Relaxed structures: LaScO3

In LaScO3, every La atom was replaced by Al, Y or Lu. Each began in the structure of LaScO3, and the atoms and the lattice relaxed within its symmetry.

LaScO3 (P21/m), relaxed in r2SCAN:
{"group": "P2_1/m", "cell": {"a": 6.135, "b": 4.017, "c": 6.73, "beta": 106.36}, "sites": [["La", "2e", 0.483, 0.25, 0.7562], ["O", "2e", 0.052, 0.25, 0.6351], ["O", "2e", 0.3128, 0.75, 0.889], ["O", "2e", 0.3345, 0.25, 0.3416], ["Sc", "2e", 0.0042, 0.25, 0.3202]]}

LaScO3 (P21/m), relaxed in r2SCAN+rVV10:
{"group": "P2_1/m", "cell": {"a": 6.102, "b": 4.017, "c": 6.649, "beta": 105.62}, "sites": [["La", "2e", 0.48, 0.25, 0.7546], ["O", "2e", 0.0476, 0.25, 0.6361], ["O", "2e", 0.3096, 0.75, 0.8908], ["O", "2e", 0.3386, 0.25, 0.3441], ["Sc", "2e", 0.0061, 0.25, 0.3185]]}

AlScO3 (P21/m), relaxed in r2SCAN:
{"group": "P2_1/m", "cell": {"a": 5.385, "b": 3.571, "c": 5.75, "beta": 104.64}, "sites": [["Al", "2e", 0.4904, 0.25, 0.6874], ["O", "2e", 0.153, 0.25, 0.6578], ["O", "2e", 0.2014, 0.75, 0.0946], ["O", "2e", 0.463, 0.25, 0.3526], ["Sc", "2e", 0.0315, 0.25, 0.2452]]}

AlScO3 (P21/m), relaxed in PBEsol:
{"group": "P2_1/m", "cell": {"a": 5.384, "b": 3.571, "c": 5.692, "beta": 104.25}, "sites": [["Al", "2e", 0.4892, 0.25, 0.6901], ["O", "2e", 0.1501, 0.25, 0.6563], ["O", "2e", 0.2012, 0.75, 0.0924], ["O", "2e", 0.4626, 0.25, 0.3503], ["Sc", "2e", 0.0346, 0.25, 0.2465]]}

AlScO3 (P21/m), relaxed in r2SCAN+rVV10:
{"group": "P2_1/m", "cell": {"a": 5.371, "b": 3.568, "c": 5.698, "beta": 104.2}, "sites": [["Al", "2e", 0.4892, 0.25, 0.6891], ["O", "2e", 0.151, 0.25, 0.6566], ["O", "2e", 0.203, 0.75, 0.0932], ["O", "2e", 0.4654, 0.25, 0.3514], ["Sc", "2e", 0.0337, 0.25, 0.2463]]}

YScO3 (P21/m), relaxed in r2SCAN:
{"group": "P2_1/m", "cell": {"a": 5.882, "b": 3.816, "c": 5.946, "beta": 98.81}, "sites": [["O", "2e", 0.0514, 0.25, 0.6455], ["O", "2e", 0.2811, 0.75, 0.935], ["O", "2e", 0.3776, 0.25, 0.3525], ["Sc", "2e", 0.0337, 0.25, 0.287], ["Y", "2e", 0.4453, 0.25, 0.7521]]}

YScO3 (P21/m), relaxed in PBEsol:
{"group": "P2_1/m", "cell": {"a": 5.813, "b": 3.764, "c": 5.845, "beta": 97.01}, "sites": [["O", "2e", 0.0538, 0.75, 0.7288], ["O", "2e", 0.3529, 0.75, 0.3848], ["O", "2e", 0.3543, 0.25, 0.9486], ["Sc", "2e", 0.2791, 0.75, 0.0418], ["Y", "2e", 0.2476, 0.25, 0.5618]]}

YScO3 (P21/m), relaxed in r2SCAN+rVV10:
{"group": "P2_1/m", "cell": {"a": 5.738, "b": 3.709, "c": 5.877, "beta": 94.52}, "sites": [["O", "2e", 0.0371, 0.75, 0.7432], ["O", "2e", 0.352, 0.75, 0.3921], ["O", "2e", 0.3536, 0.25, 0.9478], ["Sc", "2e", 0.2674, 0.75, 0.0535], ["Y", "2e", 0.2466, 0.25, 0.5718]]}

LuScO3 (P21/m), relaxed in r2SCAN:
{"group": "P2_1/m", "cell": {"a": 5.697, "b": 3.603, "c": 5.849, "beta": 93.3}, "sites": [["Lu", "2e", 0.2471, 0.25, 0.5739], ["O", "2e", 0.0234, 0.75, 0.745], ["O", "2e", 0.3519, 0.25, 0.9383], ["O", "2e", 0.3543, 0.75, 0.3992], ["Sc", "2e", 0.2598, 0.75, 0.0617]]}

LuScO3 (P21/m), relaxed in PBEsol:
{"group": "P2_1/m", "cell": {"a": 5.645, "b": 3.586, "c": 5.835, "beta": 93.13}, "sites": [["Lu", "2e", 0.2468, 0.25, 0.575], ["O", "2e", 0.0228, 0.75, 0.7459], ["O", "2e", 0.3524, 0.25, 0.9383], ["O", "2e", 0.3541, 0.75, 0.3997], ["Sc", "2e", 0.2592, 0.75, 0.0625]]}

LuScO3 (P21/m), relaxed in r2SCAN+rVV10:
{"group": "P2_1/m", "cell": {"a": 5.657, "b": 3.562, "c": 5.869, "beta": 92.39}, "sites": [["Lu", "2e", 0.2465, 0.25, 0.5779], ["O", "2e", 0.0187, 0.75, 0.7481], ["O", "2e", 0.3517, 0.25, 0.9369], ["O", "2e", 0.3541, 0.75, 0.4007], ["Sc", "2e", 0.2566, 0.75, 0.0666]]}

YScO3 (P21/m), held on the lattice of LaScO3, relaxed in r2SCAN:
{"group": "P2_1/m", "cell": {"a": 6.135, "b": 4.017, "c": 6.73, "beta": 106.35}, "sites": [["O", "2e", 0.0795, 0.25, 0.637], ["O", "2e", 0.323, 0.75, 0.8966], ["O", "2e", 0.3324, 0.25, 0.3209], ["Sc", "2e", 0.0055, 0.25, 0.3173], ["Y", "2e", 0.4794, 0.25, 0.7725]]}

YScO3 (P21/m), held on the lattice of LaScO3, relaxed in PBEsol:
{"group": "P2_1/m", "cell": {"a": 6.107, "b": 3.983, "c": 6.673, "beta": 106.32}, "sites": [["O", "2e", 0.08, 0.25, 0.6375], ["O", "2e", 0.3234, 0.75, 0.8966], ["O", "2e", 0.3337, 0.25, 0.3217], ["Sc", "2e", 0.0061, 0.25, 0.3169], ["Y", "2e", 0.4783, 0.25, 0.7715]]}

YScO3 (P21/m), held on the lattice of LaScO3, relaxed in r2SCAN+rVV10:
{"group": "P2_1/m", "cell": {"a": 6.101, "b": 4.017, "c": 6.649, "beta": 105.61}, "sites": [["O", "2e", 0.0744, 0.25, 0.6384], ["O", "2e", 0.3197, 0.75, 0.899], ["O", "2e", 0.3397, 0.25, 0.3302], ["Sc", "2e", 0.0075, 0.25, 0.3158], ["Y", "2e", 0.4755, 0.25, 0.7676]]}
